Relaxed structures: ZrSiC2

Biaxial strain was applied to ZrSiC2 in the (0001) plane. Positive strain is tensile. Indices refer to the conventional cell of the ordered crystal (P63mc). The atoms and the rest of the lattice relaxed, so that the only stress is the imposed one.

ZrSiC2 (P63mc), +1% biaxial strain in the (0001) plane, relaxed in PBEsol (VASP):
{"group": "P6_3mc", "cell": {"a": 3.319, "c": 11.175}, "sites": [["C", "2a", 0, 0, 0.017], ["C", "2b", "1/3", "2/3", 0.2363], ["Si", "2a", 0, 0, 0.1867], ["Zr", "2b", "1/3", "2/3", 0.436]]}

ZrSiC2 (P63mc), +2% biaxial strain in the (0001) plane, relaxed in PBEsol (VASP):
{"group": "P6_3mc", "cell": {"a": 3.352, "c": 11.113}, "sites": [["C", "2a", 0, 0, 0.0161], ["C", "2b", "1/3", "2/3", 0.2365], ["Si", "2a", 0, 0, 0.1866], ["Zr", "2b", "1/3", "2/3", 0.4368]]}

ZrSiC2 (P63mc), +3% biaxial strain in the (0001) plane, relaxed in PBEsol (VASP):
{"group": "P6_3mc", "cell": {"a": 3.384, "c": 11.05}, "sites": [["C", "2a", 0, 0, 0.0152], ["C", "2b", "1/3", "2/3", 0.2367], ["Si", "2a", 0, 0, 0.1865], ["Zr", "2b", "1/3", "2/3", 0.4376]]}

ZrSiC2 (P63mc), +3% biaxial strain in the (0001) plane, other dimensions held, relaxed in PBEsol (VASP):
{"group": "P6_3mc", "cell": {"a": 3.384, "c": 11.236}, "sites": [["C", "2a", 0, 0, 0.0157], ["C", "2b", "1/3", "2/3", 0.237], ["Si", "2a", 0, 0, 0.186], ["Zr", "2b", "1/3", "2/3", 0.4372]]}
